Ir4Ga3Ge (P4/mmm)

Ir4Ga3Ge was modelled from Ir4Ga3Al (P4/mmm) by replacing Al by Ge.

Method
The geometry is from PBEsol (our DFT code, 420 eV cutoff) under symmetry constraints. Values from the hybrid HSE06 (our DFT code) and the machine-learned potential PET-OMat-S follow a separate relaxation.

Computing times, on virtual CPUs of a shared AMD EPYC server
Method | k-points | One run
PBEsol (our DFT code) | 12×12×3 | 36 s on 1 CPU
r2SCAN (our DFT code) | 12×12×3 | 50 s on 1 CPU
r2SCAN-L (VASP) | 12×12×3 | not given
HSE06 (our DFT code) | 10×10×3 | 33 s on 6 CPUs
PET-OMat-S | n/a | under 1 s on 1 CPU
One run is the wall time to compute the 8-atom cell from scratch, at fixed geometry with those k-points, plus any analysis of its bands, orbitals and charges, which differs between methods.

The resistivity is only the part that phonons cause in a perfect, ordered crystal, by the Boltzmann equation with harmonic phonons and no thermal expansion. In tests, half of 74 compounds measured 1.1 to 2 times r2SCAN's value, or 1.2 to 2.1 times PBEsol's, in part from their defects. A quarter measured more, carbides often several times as much, and a few about a third less than was computed. Spin-orbit coupling is left out, and can matter with Ir: in tests with Ta, W, Re, Ir and Pt, leaving it out put the resistivity 4 to 36% low. The mean over directions is the inverse of the mean conductivity, and is near a polycrystal's value. HSE06 tends to make a metal's bands too wide and its moments too large, so a GGA is often nearer to measurement.

Properties
Method | Formation energy (eV/atom) | Volume per atom (Å³) | Resistivity from phonons at 300 K (mean over directions), in μΩ cm | Bulk modulus (GPa)
PBEsol | −0.310 | 13.92 | 12.83 | 241
HSE06 | −0.449 | 13.95 | n/a | n/a
PET-OMat-S | −0.279 | 14.47 | n/a | 206

It has no band gap in PBEsol, and the states at the Fermi level are mainly Ir d. It has none in HSE06 either.

Stability
At 0 K, PBEsol finds no imaginary vibration in a supercell of 400 atoms, though r2SCAN in our DFT code finds an imaginary vibration in a supercell of 400 atoms, which may only come from too few k-points.

Structure
The crystal is tetragonal (P4/mmm). Its primitive cell in POSCAR format:
Ir4Ga3Ge
1.0
2.9078 0 0
0 2.9078 0
0 0 13.175
Ge Ga Ir
1 3 4
Direct
0.5 0.5 0.5
0.5 0.5 0
0.5 0.5 0.2467
0.5 0.5 0.7533
0 0 0.1237
0 0 0.8763
0 0 0.3757
0 0 0.6243